Hexagonal Cr3Sn from first principles

This crystal was modelled from Fe3Ge (P63/mmc) by replacing Fe by Cr, then replacing Ge by Sn.

The geometry is from r2SCAN (our DFT code, 500 eV cutoff) under symmetry constraints. Values from the hybrid HSE06 (our DFT code) and PBEsol (our DFT code) follow a separate relaxation.

Computing times, on virtual CPUs of a shared AMD EPYC server
Method | k-points | One run
r2SCAN (our DFT code) | 9×9×9 | 58 s on 1 CPU
r2SCAN (VASP) | 9×9×9 | not given
PBEsol (our DFT code) | 9×9×9 | 39 s on 1 CPU
MGGAC (VASP) | 9×9×9 | not given
SCAN (VASP) | 9×9×9 | not given
HSE06 (our DFT code) | 9×9×9 | 65 s on 12 CPUs
RPA@r2SCAN (VASP) | n/a | not given
PBEsol+DMFT (w2dynamics) | 12×10×10 | not given
One run is the wall time to compute the 8-atom cell from scratch, at fixed geometry with those k-points, plus any analysis of its bands, orbitals and charges, which differs between methods. The RPA's time for a cell covers about twenty starts of its program, on the primitive cell and several k-meshes, which count as one run. DMFT's k-points and times are for primitive cells, which can have fewer atoms, and one run covers its bands and all the iterations of its loop.

The properties listed below are for a state with no moment on Cr. HSE06 tends to make a metal's bands too wide and its moments too large, so a GGA is often nearer to measurement. The density of states is a broadened average over interpolated bands, and can be 20% or more from the value at the Fermi level itself.

The crystal is hexagonal (P63/mmc). Its primitive cell in extended XYZ format, in Å:
8
Lattice="5.5464 0 0 -2.7732 4.8033 0 0 0 4.2376" pbc="T T T"
Cr 2.773 3.453 3.178
Cr 0 1.35 1.059
Cr -1.604 4.128 1.059
Cr 4.377 0.675 3.178
Cr 1.169 0.675 3.178
Cr 1.604 4.128 1.059
Sn 0 3.202 3.178
Sn 2.773 1.601 1.059

At 0 K, the machine-learned potential PET-OMat-S finds no imaginary vibration in a supercell of 64 atoms. In r2SCAN it is unstable against its elements. The RPA's numerical error is about 5 meV per atom in a crystal with a clear gap and 15 in one without, or at times three times that, so it doesn't resolve smaller differences. Its formation energies count from magnetic elements whose own energies can be 0.1 to 0.2 eV per atom off. In RPA@r2SCAN (VASP), at the r2SCAN geometry, this crystal's formation energy from the elements is 0.204 eV/atom.

Formation energy (eV/atom): r2SCAN gives 0.462, HSE06 gives 0.976, PBEsol gives 0.235
Volume per atom (Å³): r2SCAN gives 14.11, HSE06 gives 14.08, PBEsol gives 13.79
Density of states within 0.4 eV of E_F (states/eV per atom): r2SCAN gives 0.93, HSE06 gives 0.40, PBEsol gives 1.18

It has no band gap in r2SCAN, and the states at the Fermi level are mainly Cr d. It has none in HSE06 either. Dynamical mean-field theory (PBEsol+DMFT in w2dynamics; U = 4.5 eV and J = 0.7 eV on Cr d) describes the paramagnet at 600 K. Such results depend on U and J. The paramagnet is a Fermi liquid. It has a mass enhancement of 1.4 and no large unscreened d moment.